Relaxed structures: Zn2Sn2C3

In Zn2Sn2C3, every Sn atom was replaced by Si or Ga. Each began in the structure of Zn2Sn2C3, and the atoms and the lattice relaxed within its symmetry.

Zn2Ga2C3 (R3m), held on the lattice of Zn2Sn2C3, relaxed in PBEsol (VASP):
{"group": "R3m", "cell": {"a": 3.529, "c": 27.903}, "sites": [["C", "3a", 0, 0, 0.2228], ["C", "3a", 0, 0, 0.7845], ["C", "3a", 0, 0, 0.9966], ["Ga", "3a", 0, 0, 0.2982], ["Ga", "3a", 0, 0, 0.8709], ["Zn", "3a", 0, 0, 0.1225], ["Zn", "3a", 0, 0, 0.7076]]}
